Relaxed structures: Hg7Se2Te5

The amount of Bi in Hg7Se2Te5 was varied, by putting it in place of one Te atom (site 2 of 5) in cells of 42, 28 and 14 atoms. In each cell the atoms and the lattice relaxed.

Hg7Se2Te5 (Cm), relaxed in r2SCAN (our DFT code):
{"group": "Cm", "cell": {"a": 15.171, "b": 4.573, "c": 13.674, "beta": 95.6}, "sites": [["Hg", "2a", 0.0655, 0.5, 0.2755], ["Hg", "2a", 0.1522, 0, 0.5656], ["Hg", "2a", 0.2083, 0.5, 0.8571], ["Hg", "2a", 0.2956, 0, 0.148], ["Hg", "2a", 0.3566, 0.5, 0.438], ["Hg", "2a", 0.4258, 0, 0.71], ["Hg", "2a", 0.4971, 0.5, 0.0047], ["Se", "2a", 0.324, 0, 0.5364], ["Se", "2a", 0.4638, 0, 0.104], ["Te", "2a", 0.0346, 0, 0.3901], ["Te", "2a", 0.1072, 0.5, 0.6731], ["Te", "2a", 0.1782, 0, 0.9711], ["Te", "2a", 0.2509, 0.5, 0.2545], ["Te", "2a", 0.3903, 0.5, 0.822]]}

Hg7Se2Te5 (Cm), relaxed in PBEsol (our DFT code):
{"group": "Cm", "cell": {"a": 15.032, "b": 4.53, "c": 13.547, "beta": 95.61}, "sites": [["Hg", "2a", 0.0659, 0.5, 0.276], ["Hg", "2a", 0.1519, 0, 0.5659], ["Hg", "2a", 0.2092, 0.5, 0.8571], ["Hg", "2a", 0.295, 0, 0.1471], ["Hg", "2a", 0.3564, 0.5, 0.4378], ["Hg", "2a", 0.4257, 0, 0.7096], ["Hg", "2a", 0.4969, 0.5, 0.0054], ["Se", "2a", 0.3238, 0, 0.5362], ["Se", "2a", 0.4638, 0, 0.1044], ["Te", "2a", 0.0346, 0, 0.3903], ["Te", "2a", 0.1071, 0.5, 0.6734], ["Te", "2a", 0.178, 0, 0.9707], ["Te", "2a", 0.2509, 0.5, 0.2542], ["Te", "2a", 0.3908, 0.5, 0.822]]}

Hg7Se2Te5 (Cm), relaxed in vdW-DF3-opt2 (Quantum ESPRESSO):
{"group": "Cm", "cell": {"a": 15.236, "b": 4.592, "c": 13.713, "beta": 95.55}, "sites": [["Hg", "2a", 0.0648, 0.5, 0.2749], ["Hg", "2a", 0.1531, 0, 0.5654], ["Hg", "2a", 0.2074, 0.5, 0.857], ["Hg", "2a", 0.2964, 0, 0.1486], ["Hg", "2a", 0.3567, 0.5, 0.4382], ["Hg", "2a", 0.4255, 0, 0.7101], ["Hg", "2a", 0.4971, 0.5, 0.0046], ["Se", "2a", 0.3245, 0, 0.5363], ["Se", "2a", 0.4638, 0, 0.1033], ["Te", "2a", 0.0348, 0, 0.3901], ["Te", "2a", 0.1068, 0.5, 0.6727], ["Te", "2a", 0.1785, 0, 0.9718], ["Te", "2a", 0.2506, 0.5, 0.2548], ["Te", "2a", 0.3898, 0.5, 0.8221]]}

Hg7Se2Te5 (Cm), relaxed in r2SCAN+rVV10 (our DFT code):
{"group": "Cm", "cell": {"a": 15.067, "b": 4.545, "c": 13.563, "beta": 95.54}, "sites": [["Hg", "2a", 0.0654, 0.5, 0.2747], ["Hg", "2a", 0.1523, 0, 0.5648], ["Hg", "2a", 0.2074, 0.5, 0.8572], ["Hg", "2a", 0.296, 0, 0.1487], ["Hg", "2a", 0.3568, 0.5, 0.4389], ["Hg", "2a", 0.4262, 0, 0.7105], ["Hg", "2a", 0.4969, 0.5, 0.0043], ["Se", "2a", 0.3244, 0, 0.5367], ["Se", "2a", 0.4637, 0, 0.1032], ["Te", "2a", 0.0345, 0, 0.3895], ["Te", "2a", 0.1072, 0.5, 0.6726], ["Te", "2a", 0.1784, 0, 0.9717], ["Te", "2a", 0.2511, 0.5, 0.2551], ["Te", "2a", 0.3898, 0.5, 0.822]]}

Hg7Se2Te5 (Cm), relaxed in HSE06 (our DFT code):
{"group": "Cm", "cell": {"a": 15.147, "b": 4.567, "c": 13.679, "beta": 95.67}, "sites": [["Hg", "2a", 0.0658, 0.5, 0.2763], ["Hg", "2a", 0.1517, 0, 0.5662], ["Hg", "2a", 0.2095, 0.5, 0.8571], ["Hg", "2a", 0.2948, 0, 0.1469], ["Hg", "2a", 0.3562, 0.5, 0.4373], ["Hg", "2a", 0.4255, 0, 0.7094], ["Hg", "2a", 0.4971, 0.5, 0.0054], ["Se", "2a", 0.3236, 0, 0.5363], ["Se", "2a", 0.4638, 0, 0.1048], ["Te", "2a", 0.0346, 0, 0.3904], ["Te", "2a", 0.1073, 0.5, 0.6738], ["Te", "2a", 0.178, 0, 0.9703], ["Te", "2a", 0.251, 0.5, 0.2539], ["Te", "2a", 0.3911, 0.5, 0.822]]}

Hg7Se2Te5 (Cm), relaxed in LDA (CP2K):
{"group": "Cm", "cell": {"a": 14.939, "b": 4.502, "c": 13.462, "beta": 95.59}, "sites": [["Hg", "2a", 0.0656, 0.5, 0.2752], ["Hg", "2a", 0.1524, 0, 0.5655], ["Hg", "2a", 0.209, 0.5, 0.8571], ["Hg", "2a", 0.2955, 0, 0.1474], ["Hg", "2a", 0.3564, 0.5, 0.4387], ["Hg", "2a", 0.4253, 0, 0.7091], ["Hg", "2a", 0.4966, 0.5, 0.006], ["Se", "2a", 0.324, 0, 0.5361], ["Se", "2a", 0.4638, 0, 0.1039], ["Te", "2a", 0.0345, 0, 0.39], ["Te", "2a", 0.1071, 0.5, 0.6731], ["Te", "2a", 0.178, 0, 0.9712], ["Te", "2a", 0.251, 0.5, 0.2547], ["Te", "2a", 0.3908, 0.5, 0.8221]]}

Bi substituting for Te (site 2 of 5) in Hg7Se2Te5 (Cm), 6.67% Bi, relaxed in r2SCAN (our DFT code):
42
Lattice="-7.5953 6.8346 -0.0071 7.5936 6.8327 0.0067 1.369 -4.5556 -13.6726" pbc="T T T"
Te -1.374 0.005 -13.286
Te 6.205 2.268 -13.303
Te -1.371 4.56 -13.285
Hg -1.987 2.286 -11.724
Hg 5.615 4.54 -11.738
Hg -2.014 6.84 -11.734
Te -4.8 2.286 -11.254
Te 2.789 0.006 -11.21
Te 2.805 4.544 -11.234
Hg 2.056 6.836 -9.757
Hg 2.115 2.292 -9.655
Hg -5.484 4.541 -9.681
Te -0.696 2.236 -9.231
Te 6.895 4.596 -9.236
Te -0.728 6.836 -9.225
Hg 6.131 2.322 -7.751
Hg -1.466 4.516 -7.76
Hg -1.561 -0.006 -7.62
Se -4.124 4.532 -7.36
Se 3.356 6.834 -7.385
Se 3.474 2.301 -7.339
Hg 2.671 -0.005 -6.085
Hg 2.781 4.567 -6.013
Hg 2.784 9.103 -6.015
Bi -0.015 -0.003 -5.289
Te 0.014 4.558 -5.33
Te 0.017 9.112 -5.329
Hg -0.629 2.277 -3.712
Hg -0.66 6.835 -3.743
Hg -0.632 11.387 -3.706
Te -3.488 2.319 -3.488
Te 4.106 4.516 -3.481
Te -3.476 6.836 -3.533
Hg 3.329 6.834 -2.078
Hg 3.293 2.223 -1.998
Hg -4.3 4.612 -2.008
Se 0.69 2.305 -1.375
Se 0.711 6.83 -1.44
Se 0.691 11.367 -1.373
Hg -7.553 6.84 -0.065
Hg 0.06 4.596 -0.021
Hg 0.062 9.067 -0.039

Bi substituting for Te (site 2 of 5) in Hg7Se2Te5 (Cm), 6.67% Bi, relaxed in PBEsol (our DFT code):
42
Lattice="-7.5251 6.771 -0.0066 7.5224 6.768 0.0055 1.3579 -4.5121 -13.546" pbc="T T T"
Te -1.361 0.005 -13.157
Te 6.151 2.246 -13.169
Te -1.36 4.518 -13.159
Hg -1.985 2.266 -11.617
Hg 5.544 4.5 -11.627
Hg -2.003 6.773 -11.621
Te 2.757 0.006 -11.112
Te -4.763 2.264 -11.147
Te 2.768 4.503 -11.13
Hg 2.1 2.266 -9.568
Hg -5.427 4.505 -9.589
Hg 2.045 6.771 -9.65
Te -0.687 2.226 -9.153
Te 6.834 4.544 -9.156
Te -0.719 6.772 -9.139
Hg 6.071 2.294 -7.677
Hg -1.457 4.48 -7.684
Hg -1.539 -0.003 -7.599
Se 3.439 2.277 -7.267
Se -4.089 4.493 -7.284
Se 3.335 6.77 -7.307
Hg 2.695 -0.002 -5.994
Hg 2.754 4.524 -5.953
Hg 2.757 9.019 -5.953
Bi -0.004 -0.002 -5.27
Te 0.012 4.508 -5.28
Te 0.014 9.032 -5.28
Hg -0.635 2.244 -3.688
Hg -0.642 6.77 -3.722
Hg -0.637 11.292 -3.685
Te -3.457 2.291 -3.451
Te -3.435 6.772 -3.483
Te 4.067 4.479 -3.447
Hg 3.268 2.216 -1.974
Hg -4.254 4.556 -1.98
Hg 3.301 6.768 -2.031
Se 0.68 2.278 -1.373
Se 0.7 6.767 -1.426
Se 0.68 11.265 -1.373
Hg -7.478 6.774 -0.072
Hg 0.059 8.993 -0.052
Hg 0.058 4.543 -0.038

Bi substituting for Te (site 2 of 5) in Hg7Se2Te5 (Cm), 6.67% Bi, relaxed in HSE06 (our DFT code):
42
Lattice="-7.5824 6.7968 0.0144 7.5876 6.8026 -0.012 1.4012 -4.535 -13.7212" pbc="T T T"
Te -1.334 0.002 -13.317
Te 6.238 2.255 -13.346
Te -1.33 4.536 -13.315
Hg -1.972 2.272 -11.763
Hg 5.618 4.522 -11.792
Hg -1.985 6.799 -11.754
Te 2.813 0.006 -11.26
Te -4.769 2.264 -11.268
Te 2.822 4.523 -11.279
Hg 2.104 6.795 -9.762
Hg 2.144 2.277 -9.696
Hg -5.443 4.52 -9.698
Te -0.668 2.24 -9.276
Te 6.916 4.558 -9.3
Te -0.686 6.797 -9.251
Hg 6.128 2.303 -7.807
Hg -1.462 4.498 -7.791
Hg -1.518 -0.007 -7.716
Se 3.485 2.287 -7.371
Se -4.106 4.512 -7.366
Se 3.395 6.799 -7.397
Hg 2.692 0.002 -6.067
Hg 2.8 4.541 -6.024
Hg 2.803 9.063 -6.028
Te 0.03 4.509 -5.357
Te 0.034 9.09 -5.357
Bi -0.013 0 -5.348
Hg -0.628 6.8 -3.79
Hg -0.625 2.257 -3.704
Hg -0.626 11.343 -3.705
Te -3.474 2.291 -3.482
Te 4.11 4.503 -3.492
Te -3.444 6.798 -3.515
Hg 3.325 6.799 -2.056
Hg 3.309 2.22 -2.007
Hg -4.271 4.576 -1.997
Se 0.705 6.798 -1.454
Se 0.702 2.284 -1.384
Se 0.708 11.318 -1.387
Hg 0.059 4.569 -0.03
Hg -7.542 6.798 -0.031
Hg 0.06 9.032 -0.045

Bi substituting for Te (site 2 of 5) in Hg7Se2Te5 (Cm), 6.67% Bi, relaxed in LDA (CP2K):
42
Lattice="-7.4781 6.727 -0.0075 7.4755 6.7241 0.0065 1.3477 -4.483 -13.4568" pbc="T T T"
Te -1.353 0.006 -13.077
Te 6.114 2.232 -13.086
Te -1.351 4.488 -13.078
Hg -1.974 2.25 -11.54
Hg 5.509 4.473 -11.55
Hg -1.991 6.729 -11.545
Te -4.738 2.251 -11.075
Te 2.748 4.473 -11.057
Te 2.737 0.005 -11.039
Hg 2.036 6.728 -9.579
Hg 2.088 2.25 -9.496
Hg -5.393 4.477 -9.518
Te -0.686 2.209 -9.087
Te 6.788 4.516 -9.088
Te -0.715 6.728 -9.074
Hg 6.021 2.278 -7.618
Hg -1.459 4.451 -7.626
Hg -1.533 -0.003 -7.536
Se 3.315 6.727 -7.258
Se 3.412 2.259 -7.213
Se -4.069 4.467 -7.232
Hg 2.677 -0.004 -5.959
Hg 2.738 4.495 -5.923
Hg 2.74 8.959 -5.922
Bi 0 -0.001 -5.234
Te 0.013 4.479 -5.242
Te 0.015 8.973 -5.242
Hg -0.625 2.224 -3.665
Hg -0.635 6.726 -3.687
Hg -0.627 11.225 -3.662
Te -3.416 6.728 -3.467
Te -3.433 2.276 -3.435
Te 4.044 4.45 -3.431
Hg 3.238 2.204 -1.964
Hg -4.238 4.525 -1.972
Hg 3.274 6.724 -2.021
Se 0.673 2.264 -1.365
Se 0.698 6.723 -1.412
Se 0.673 11.192 -1.364
Hg -7.425 6.73 -0.084
Hg 0.064 8.937 -0.06
Hg 0.064 4.512 -0.048

Bi substituting for Te (site 2 of 5) in Hg7Se2Te5 (Cm), 10% Bi, relaxed in r2SCAN (our DFT code):
28
Lattice="-7.5808 -2.2577 0.0196 0.0108 -9.067 0.0027 -1.4073 -4.5359 13.7747" pbc="T T T"
Hg -7.506 -6.831 0.058
Te -2.742 -9.059 0.35
Te -2.735 -4.538 0.411
Hg -3.369 -2.239 1.935
Hg -3.357 -6.827 1.961
Te -6.16 -11.315 2.447
Te -6.146 -6.807 2.526
Hg -6.88 -4.496 4.002
Hg -6.854 -9.094 4.067
Te -2.096 -2.282 4.444
Te -2.079 -6.772 4.472
Hg -2.812 -9.066 5.946
Hg -2.862 -4.51 6.081
Se -5.552 -4.52 6.345
Se -5.48 -9.093 6.379
Hg -6.283 -6.81 7.641
Hg -6.176 -11.349 7.721
Te -1.365 -9.054 8.408
Bi -1.39 -4.544 8.463
Hg -2.058 -11.325 10.027
Hg -2.015 -6.804 10.089
Te -4.874 -6.824 10.221
Te -4.894 -11.288 10.281
Hg -5.669 -13.624 11.682
Hg -5.7 -9.011 11.797
Se -8.272 -13.568 12.37
Se -8.298 -9.09 12.44
Hg -8.942 -6.763 13.725

Bi substituting for Te (site 2 of 5) in Hg7Se2Te5 (Cm), 10% Bi, relaxed in PBEsol (our DFT code):
28
Lattice="-7.5124 -2.2386 0.0224 0.0079 -8.9808 0.002 -1.4017 -4.4922 13.6463" pbc="T T T"
Hg -7.443 -6.757 0.038
Te -2.718 -8.973 0.356
Te -2.713 -4.496 0.415
Hg -3.341 -6.761 1.949
Hg -3.356 -2.219 1.92
Te -6.116 -11.211 2.43
Te -6.101 -6.742 2.497
Hg -6.793 -9.002 4.029
Hg -6.811 -4.462 3.978
Te -2.063 -6.717 4.431
Te -2.073 -2.253 4.399
Hg -2.8 -8.986 5.903
Hg -2.845 -4.468 5.98
Se -5.441 -9.004 6.326
Se -5.5 -4.477 6.299
Hg -6.193 -6.741 7.602
Hg -6.132 -11.237 7.657
Te -1.361 -8.971 8.333
Bi -1.377 -4.499 8.355
Hg -2.045 -11.225 9.928
Hg -2.013 -6.734 9.976
Te -4.836 -6.761 10.144
Te -4.853 -11.187 10.187
Hg -5.624 -13.489 11.597
Hg -5.65 -8.944 11.696
Se -8.209 -13.442 12.256
Se -8.234 -9.001 12.314
Hg -8.865 -6.705 13.594

Bi substituting for Te (site 2 of 5) in Hg7Se2Te5 (Cm), 10% Bi, relaxed in HSE06 (our DFT code):
28
Lattice="-7.5708 -2.2513 0.0152 0.0209 -9.0752 0.0119 -1.389 -4.5523 13.753" pbc="T T T"
Hg -7.499 -6.824 0.032
Te -2.726 -9.062 0.384
Te -2.729 -4.539 0.419
Hg -3.378 -2.244 1.932
Hg -3.365 -6.816 1.966
Te -6.148 -11.328 2.458
Te -6.147 -6.809 2.513
Hg -6.853 -4.505 4.005
Hg -6.828 -9.092 4.057
Te -2.085 -2.277 4.432
Te -2.065 -6.792 4.466
Hg -2.812 -9.078 5.935
Hg -2.859 -4.515 6.014
Se -5.536 -4.531 6.349
Se -5.471 -9.102 6.378
Hg -6.143 -11.36 7.73
Hg -6.224 -6.822 7.676
Te -1.348 -9.071 8.391
Bi -1.38 -4.554 8.404
Hg -2.022 -11.345 10.006
Hg -1.987 -6.807 10.053
Te -4.844 -6.819 10.235
Te -4.858 -11.31 10.279
Hg -5.635 -13.624 11.709
Hg -5.663 -9.031 11.777
Se -8.244 -13.596 12.351
Se -8.266 -9.101 12.402
Hg -8.916 -6.787 13.702

Bi substituting for Te (site 2 of 5) in Hg7Se2Te5 (Cm), 10% Bi, relaxed in LDA (CP2K):
28
Lattice="-7.465 -2.2238 0.0219 0.0084 -8.9234 0.0022 -1.392 -4.4637 13.5576" pbc="T T T"
Hg -7.388 -6.718 0.029
Te -2.698 -8.92 0.355
Te -2.693 -4.463 0.4
Hg -3.319 -6.711 1.93
Hg -3.334 -2.211 1.917
Te -6.081 -11.136 2.41
Te -6.063 -6.701 2.483
Hg -6.745 -8.945 4.016
Hg -6.768 -4.43 3.955
Te -2.05 -6.671 4.404
Te -2.062 -2.246 4.384
Hg -2.794 -8.926 5.868
Hg -2.831 -4.449 5.962
Se -5.41 -8.941 6.295
Se -5.465 -4.449 6.257
Hg -6.154 -6.689 7.545
Hg -6.091 -11.168 7.603
Te -1.352 -8.911 8.278
Bi -1.359 -4.473 8.308
Hg -2.024 -11.157 9.857
Hg -1.994 -6.687 9.914
Te -4.819 -11.118 10.118
Te -4.802 -6.715 10.069
Hg -5.591 -13.405 11.526
Hg -5.625 -8.885 11.608
Se -8.157 -13.353 12.17
Se -8.183 -8.945 12.237
Hg -8.803 -6.659 13.488

Bi substituting for Te (site 2 of 5) in Hg7Se2Te5 (Cm), 20% Bi, relaxed in r2SCAN (our DFT code):
14
Lattice="0.0123 4.5242 0.0043 -7.5997 2.2415 0.0118 -1.4 0.0092 13.8102" pbc="T T T"
Hg -7.542 2.249 0.036
Te -2.739 4.516 0.366
Hg -3.402 2.256 1.916
Te -6.176 2.25 2.505
Hg -6.875 4.512 4.078
Te -2.09 2.251 4.421
Hg -2.811 4.507 5.992
Se -5.502 4.54 6.371
Hg -6.281 2.29 7.691
Bi -1.397 4.519 8.438
Hg -1.997 2.256 10.127
Te -4.876 2.242 10.265
Hg -5.692 4.501 11.753
Se -8.284 4.517 12.47

Bi substituting for Te (site 2 of 5) in Hg7Se2Te5 (Cm), 20% Bi, relaxed in PBEsol (our DFT code):
14
Lattice="0.012 4.4866 0.004 -7.5317 2.2231 0.0137 -1.3913 0.0086 13.6612" pbc="T T T"
Hg -7.474 2.228 0.016
Te -2.714 4.479 0.373
Hg -3.381 2.237 1.905
Te -6.127 2.231 2.476
Hg -6.805 4.475 4.033
Te -2.064 2.234 4.376
Hg -2.799 4.474 5.909
Se -5.453 4.498 6.313
Hg -6.199 2.263 7.627
Bi -1.382 4.483 8.338
Hg -2.002 2.24 10.004
Te -4.838 2.225 10.167
Hg -5.642 4.467 11.649
Se -8.221 4.477 12.326

Bi substituting for Te (site 2 of 5) in Hg7Se2Te5 (Cm), 20% Bi, relaxed in vdW-DF3-opt2 (Quantum ESPRESSO):
14
Lattice="0.0136 4.542 0.0044 -7.6278 2.2482 0.0089 -1.3999 0.009 13.8454" pbc="T T T"
Hg -7.564 2.257 0.034
Te -2.748 4.535 0.352
Hg -3.409 2.266 1.914
Te -6.193 2.257 2.515
Hg -6.893 4.528 4.095
Te -2.093 2.257 4.431
Hg -2.819 4.523 6.01
Se -5.515 4.561 6.393
Hg -6.308 2.303 7.704
Bi -1.403 4.533 8.469
Hg -2.002 2.26 10.16
Te -4.89 2.247 10.277
Hg -5.718 4.516 11.772
Se -8.31 4.533 12.505

Bi substituting for Te (site 2 of 5) in Hg7Se2Te5 (Cm), 20% Bi, relaxed in r2SCAN+rVV10 (our DFT code):
14
Lattice="0.0128 4.4857 0.005 -7.5454 2.2215 0.0081 -1.3827 0.0112 13.7218" pbc="T T T"
Hg -7.489 2.232 0.05
Te -2.723 4.478 0.341
Hg -3.367 2.236 1.894
Te -6.124 2.232 2.492
Hg -6.84 4.475 4.051
Te -2.084 2.23 4.391
Hg -2.778 4.466 5.974
Se -5.456 4.508 6.321
Hg -6.232 2.278 7.621
Bi -1.376 4.479 8.403
Hg -1.977 2.233 10.087
Te -4.834 2.221 10.173
Hg -5.653 4.459 11.654
Se -8.213 4.482 12.403

Bi substituting for Te (site 2 of 5) in Hg7Se2Te5 (Cm), 20% Bi, relaxed in HSE06 (our DFT code):
14
Lattice="0.0002 4.5084 0.0009 -7.6056 2.254 0.0236 -1.4244 0.0025 13.846" pbc="T T T"
Hg -7.548 2.251 0.032
Te -2.746 4.507 0.393
Hg -3.422 2.252 1.936
Te -6.189 2.256 2.515
Hg -6.873 4.51 4.092
Te -2.087 2.255 4.432
Hg -2.862 4.508 5.963
Se -5.529 4.518 6.403
Hg -6.278 2.264 7.749
Bi -1.424 4.51 8.417
Hg -2.039 2.253 10.145
Te -4.908 2.254 10.326
Hg -5.719 4.506 11.82
Se -8.321 4.508 12.498

Bi substituting for Te (site 2 of 5) in Hg7Se2Te5 (Cm), 20% Bi, relaxed in LDA (CP2K):
14
Lattice="0.012 4.4582 0.0041 -7.4811 2.209 0.0094 -1.3743 0.0088 13.5557" pbc="T T T"
Te -2.693 4.451 0.361
Hg -3.353 2.223 1.892
Te -6.088 2.218 2.453
Hg -6.759 4.448 4.006
Te -2.053 2.22 4.353
Hg -2.78 4.447 5.888
Se -5.414 4.469 6.266
Hg -6.149 2.246 7.556
Bi -1.356 4.456 8.282
Hg -1.984 2.227 9.915
Te -4.8 2.211 10.079
Hg -5.608 4.439 11.553
Se -8.164 4.449 12.219
Hg -8.789 2.222 13.552
